Relaxed structures: PtPd

The crystal structure of PtPd was changed from CuPt type to P-6m2, I41/amd or P4/mmm. The composition was held, and the atoms and the lattice relaxed within each structure's symmetry.

PtPd (R-3m), relaxed in AM05 (VASP):
{"group": "R-3m", "cell": {"a": 2.742, "c": 13.484}, "sites": [["Pd", "3a", 0, 0, 0], ["Pt", "3b", 0, 0, 0.5]]}

PtPd (R-3m), relaxed in SOGGA (VASP):
{"group": "R-3m", "cell": {"a": 2.737, "c": 13.458}, "sites": [["Pd", "3a", 0, 0, 0], ["Pt", "3b", 0, 0, 0.5]]}

PtPd (R-3m), relaxed in TPSS (VASP):
{"group": "R-3m", "cell": {"a": 2.769, "c": 13.618}, "sites": [["Pd", "3a", 0, 0, 0], ["Pt", "3b", 0, 0, 0.5]]}

PtPd (R-3m), relaxed in rev-vdW-DF2 (CP2K):
{"group": "R-3m", "cell": {"a": 2.777, "c": 13.68}, "sites": [["Pd", "3a", 0, 0, 0], ["Pt", "3b", 0, 0, 0.5]]}

PtPd (P-6m2), relaxed in AM05 (VASP):
{"group": "P-6m2", "cell": {"a": 2.716, "c": 4.61}, "sites": [["Pd", "1a", 0, 0, 0], ["Pt", "1d", "1/3", "2/3", 0.5]]}

PtPd (P-6m2), relaxed in SOGGA (VASP):
{"group": "P-6m2", "cell": {"a": 2.712, "c": 4.595}, "sites": [["Pd", "1a", 0, 0, 0], ["Pt", "1d", "1/3", "2/3", 0.5]]}

PtPd (P-6m2), relaxed in TPSS (VASP):
{"group": "P-6m2", "cell": {"a": 2.742, "c": 4.656}, "sites": [["Pd", "1a", 0, 0, 0], ["Pt", "1d", "1/3", "2/3", 0.5]]}

PtPd (P-6m2), relaxed in rev-vdW-DF2 (CP2K):
{"group": "P-6m2", "cell": {"a": 2.754, "c": 4.668}, "sites": [["Pd", "1a", 0, 0, 0], ["Pt", "1d", "1/3", "2/3", 0.5]]}

PtPd (I41/amd), relaxed in AM05 (VASP):
{"group": "I4_1/amd", "origin": 2, "cell": {"a": 3.893, "c": 7.726}, "sites": [["Pd", "4b", 0, 0.25, 0.375], ["Pt", "4a", 0, 0.25, 0.875]]}

PtPd (I41/amd), relaxed in SOGGA (VASP):
{"group": "I4_1/amd", "origin": 2, "cell": {"a": 3.884, "c": 7.713}, "sites": [["Pd", "4b", 0, 0.25, 0.375], ["Pt", "4a", 0, 0.25, 0.875]]}

PtPd (I41/amd), relaxed in TPSS (VASP):
{"group": "I4_1/amd", "origin": 2, "cell": {"a": 3.931, "c": 7.8}, "sites": [["Pd", "4b", 0, 0.25, 0.375], ["Pt", "4a", 0, 0.25, 0.875]]}

PtPd (I41/amd), relaxed in rev-vdW-DF2 (CP2K):
{"group": "I4_1/amd", "origin": 2, "cell": {"a": 3.946, "c": 7.821}, "sites": [["Pd", "4b", 0, 0.25, 0.375], ["Pt", "4a", 0, 0.25, 0.875]]}

PtPd (P4/mmm), relaxed in AM05 (VASP):
{"group": "P4/mmm", "cell": {"a": 2.744, "c": 3.887}, "sites": [["Pd", "1a", 0, 0, 0], ["Pt", "1d", 0.5, 0.5, 0.5]]}

PtPd (P4/mmm), relaxed in SOGGA (VASP):
{"group": "P4/mmm", "cell": {"a": 2.738, "c": 3.88}, "sites": [["Pd", "1a", 0, 0, 0], ["Pt", "1d", 0.5, 0.5, 0.5]]}

PtPd (P4/mmm), relaxed in rev-vdW-DF2 (CP2K):
{"group": "P4/mmm", "cell": {"a": 2.778, "c": 3.947}, "sites": [["Pd", "1a", 0, 0, 0], ["Pt", "1d", 0.5, 0.5, 0.5]]}
